Ge2Se3S (Cm)

Ge2Se3S was built from SiSe2 (Ibam) by replacing Si by Ge, then replacing 25% of the Se by S in an ordered pattern.

PBE+D3(BJ): plane-wave DFT (VASP), gave the structure
B3LYP: hybrid DFT (VASP), at the PBE+D3(BJ) geometry
r2SCAN+D3(BJ): meta-GGA DFT (GPAW), at the PBE+D3(BJ) geometry

Computing times, on virtual CPUs of a shared server
Method | k-points | One run
PBE+D3(BJ) (VASP) | 6×6×6 | not given
r2SCAN+D3(BJ) (GPAW) | 6×6×6 | 3.3 min on 2 CPUs
B3LYP (VASP) | 3×3×3 | not given
One run is the wall time to compute the 6-atom cell from scratch, at fixed geometry with those k-points, plus any analysis of its bands, orbitals and charges, which differs between methods.

The B3LYP k-mesh misses a band edge, which was reached by a step of 0.43 eV along the PBE+D3(BJ) bands. The formation energy's elemental references include the S8 molecule.

The crystal is monoclinic (Cm). Its primitive cell in extended XYZ format, in Å:
6
Lattice="-2.989 4.5486 3.0336 2.989 -4.5486 3.0336 2.9938 4.5527 -3.0336" pbc="T T T"
Ge 2.974 0.009 1.503
Ge -0.015 4.557 1.531
S 1.731 1.144 0
Se 1.336 5.802 0
Se 1.376 3.332 3.034
Se 1.58 -1.186 3.034

Ge has 1 S at 2.26 and 3 Se at 2.39 Å.

Property | Method and value
Band gap (eV) | PBE+D3(BJ) gives 0.86, B3LYP gives 2.16, r2SCAN+D3(BJ) gives 1.11
Formation energy (eV/atom) | PBE+D3(BJ) gives −0.227
Volume per atom (Å³) | PBE+D3(BJ) gives 27.53
Harmonic-mean electron mass (m_e) | PBE+D3(BJ) gives 0.475

In PBE+D3(BJ) the gap is indirect; the valence edge is mainly Se p; the conduction edge is mainly Ge s and Se p.